Relaxed structures: MoO2

Films of MoO2 were cut with (110), (111) or (311) faces. Each has the bulk's composition, and bare surfaces. The in-plane lattice was held at the bulk's, and all atoms relaxed.

MoO2 (Fm-3m), spin-polarized, relaxed in HSE06:
{"group": "Fm-3m", "cell": {"a": 4.896}, "sites": [["Mo", "4a", 0, 0, 0], ["O", "8c", 0.25, 0.25, 0.25]]}

MoO2 (Fm-3m), spin-polarized, relaxed in r2SCAN+D3(BJ)-ATM:
{"group": "Fm-3m", "cell": {"a": 4.915}, "sites": [["Mo", "4a", 0, 0, 0], ["O", "8c", 0.25, 0.25, 0.25]]}

The (110) surface of MoO2 (Fm-3m), 8.7 Å film, spin-polarized, relaxed in HSE06:
15
Lattice="3.4619 0 0 0 4.8958 0 0 0 19.9251" pbc="T T F"
O 0 1.269 6.51
O 0 3.627 6.51
Mo 1.731 2.448 6.678
Mo 0 0 8.155
O 1.731 1.212 8.239
O 1.731 3.684 8.239
O 0 1.229 9.963
Mo 1.731 2.448 9.963
O 0 3.667 9.963
O 1.731 1.212 11.687
O 1.731 3.684 11.687
Mo 0 0 11.77
Mo 1.731 2.448 13.247
O 0 1.269 13.415
O 0 3.627 13.415

The (110) surface of MoO2 (Fm-3m), 8.7 Å film, spin-polarized, relaxed in PBEsol:
15
Lattice="3.4626 0 0 0 4.8968 0 0 0 19.9251" pbc="T T F"
O 0 1.273 6.52
O 0 3.624 6.52
Mo 1.731 2.448 6.672
Mo 0 0 8.161
O 1.731 1.205 8.244
O 1.731 3.691 8.244
O 0 1.228 9.963
Mo 1.731 2.448 9.963
O 0 3.669 9.963
O 1.731 1.205 11.681
O 1.731 3.691 11.681
Mo 0 0 11.764
Mo 1.731 2.448 13.253
O 0 1.273 13.405
O 0 3.624 13.405

The (110) surface of MoO2 (Fm-3m), 8.7 Å film, spin-polarized, relaxed in r2SCAN:
15
Lattice="3.4817 0 0 0 4.9239 0 0 0 19.9251" pbc="T T F"
O 0 1.275 6.493
O 0 3.649 6.493
Mo 1.741 2.462 6.657
Mo 0 0 8.145
O 1.741 1.217 8.23
O 1.741 3.707 8.23
O 0 1.236 9.963
Mo 1.741 2.462 9.963
O 0 3.688 9.963
O 1.741 1.217 11.695
O 1.741 3.707 11.695
Mo 0 0 11.78
Mo 1.741 2.462 13.269
O 0 1.275 13.432
O 0 3.649 13.432

The (110) surface of MoO2 (Fm-3m), 8.7 Å film, spin-polarized, relaxed in r2SCAN+D3(BJ)-ATM:
15
Lattice="3.4757 0 0 0 4.9154 0 0 0 19.9251" pbc="T T F"
O 0 1.272 6.495
O 0 3.644 6.495
Mo 1.738 2.458 6.659
Mo 0 0 8.149
O 1.738 1.215 8.233
O 1.738 3.7 8.233
O 0 1.233 9.963
Mo 1.738 2.458 9.963
O 0 3.682 9.963
O 1.738 1.215 11.692
O 1.738 3.7 11.692
Mo 0 0 11.776
Mo 1.738 2.458 13.266
O 0 1.272 13.43
O 0 3.644 13.43

The (111) surface of MoO2 (Fm-3m), 8.5 Å film, spin-polarized, relaxed in HSE06:
9
Lattice="3.4619 0 0 -1.7309 2.9981 0 0 0 20.0679" pbc="T T F"
O 0 0 6.501
Mo 1.731 0.999 7.247
O 0 1.999 7.951
O 1.731 0.999 9.318
Mo 0 1.999 10.034
O 0 0 10.749
O 0 1.999 12.117
Mo 0 0 12.821
O 1.731 0.999 13.567

The (111) surface of MoO2 (Fm-3m), 8.5 Å film, spin-polarized, relaxed in PBEsol:
9
Lattice="3.4626 0 0 -1.7313 2.9987 0 0 0 20.0679" pbc="T T F"
O 0 0 6.51
Mo 1.731 1 7.236
O 0 1.999 7.947
O 1.731 1 9.322
Mo 0 1.999 10.034
O 0 0 10.746
O 0 1.999 12.121
Mo 0 0 12.832
O 1.731 1 13.558

The (111) surface of MoO2 (Fm-3m), 8.5 Å film, spin-polarized, relaxed in r2SCAN:
9
Lattice="3.4817 0 0 -1.7409 3.0153 0 0 0 20.0679" pbc="T T F"
O 0 0 6.483
Mo 1.741 1.005 7.227
O 0 2.01 7.939
O 1.741 1.005 9.316
Mo 0 2.01 10.034
O 0 0 10.752
O 0 2.01 12.129
Mo 0 0 12.841
O 1.741 1.005 13.585

The (111) surface of MoO2 (Fm-3m), 8.5 Å film, spin-polarized, relaxed in r2SCAN+D3(BJ)-ATM:
9
Lattice="3.4757 0 0 -1.7379 3.01 0 0 0 20.0679" pbc="T T F"
O 0 0 6.483
Mo 1.738 1.003 7.229
O 0 2.007 7.941
O 1.738 1.003 9.316
Mo 0 2.007 10.034
O 0 0 10.752
O 0 2.007 12.127
Mo 0 0 12.839
O 1.738 1.003 13.585

The (311) surface of MoO2 (Fm-3m), 8.9 Å film, spin-polarized, relaxed in HSE06:
18
Lattice="3.4619 0 0 -1.7309 5.7409 0 0 0 21.1204" pbc="T T F"
O 0 4.853 6.557
Mo 0 3.131 7.148
O 0 1.059 7.187
O 1.731 2.651 7.894
Mo 1.731 0.441 8.168
O 0 4.176 8.855
O 1.731 5.728 9.423
Mo 1.731 3.672 9.955
O 1.731 1.594 10.092
O 0 3.103 11.029
Mo 0 1.026 11.165
O 1.731 4.71 11.698
O 1.731 0.522 12.265
Mo 0 4.256 12.952
O 0 2.046 13.227
O 1.731 3.638 13.933
Mo 1.731 1.566 13.973
O 0 5.585 14.563

The (311) surface of MoO2 (Fm-3m), 8.9 Å film, spin-polarized, relaxed in PBEsol:
18
Lattice="3.4626 0 0 -1.7313 5.742 0 0 0 21.1204" pbc="T T F"
O 0 4.882 6.59
O 0 1.077 7.194
Mo 0 3.125 7.152
O 1.731 2.667 7.908
Mo 1.731 0.443 8.167
O 0 4.181 8.869
O 1.731 5.729 9.414
Mo 1.731 3.671 9.957
O 1.731 1.596 10.087
O 0 3.102 11.033
Mo 0 1.027 11.164
O 1.731 4.711 11.707
O 1.731 0.517 12.252
Mo 0 4.255 12.953
O 0 2.031 13.212
O 1.731 3.621 13.927
Mo 1.731 1.573 13.969
O 0 5.559 14.531

The (311) surface of MoO2 (Fm-3m), 8.9 Å film, spin-polarized, relaxed in r2SCAN:
18
Lattice="3.4817 0 0 -1.7409 5.7738 0 0 0 21.1204" pbc="T T F"
O 0 4.888 6.546
Mo 0 3.142 7.129
O 0 1.068 7.167
O 1.741 2.674 7.876
Mo 1.741 0.438 8.149
O 0 4.197 8.851
O 1.741 5.762 9.413
Mo 1.741 3.691 9.956
O 1.741 1.607 10.084
O 0 3.117 11.036
Mo 0 1.033 11.164
O 1.741 4.736 11.707
O 1.741 0.527 12.269
Mo 0 4.286 12.971
O 0 2.05 13.245
Mo 1.741 1.582 13.992
O 1.741 3.656 13.954
O 0 5.61 14.575

The (311) surface of MoO2 (Fm-3m), 8.9 Å film, spin-polarized, relaxed in r2SCAN+D3(BJ)-ATM:
18
Lattice="3.4757 0 0 -1.7379 5.7638 0 0 0 21.1204" pbc="T T F"
O 0 4.881 6.548
Mo 0 3.136 7.132
O 0 1.065 7.168
O 1.738 2.668 7.883
Mo 1.738 0.438 8.154
O 0 4.19 8.853
O 1.738 5.752 9.414
Mo 1.738 3.685 9.956
O 1.738 1.603 10.086
O 0 3.113 11.035
Mo 0 1.031 11.165
O 1.738 4.728 11.706
O 1.738 0.526 12.268
Mo 0 4.278 12.966
O 0 2.047 13.237
Mo 1.738 1.58 13.989
O 1.738 3.651 13.952
O 0 5.599 14.572
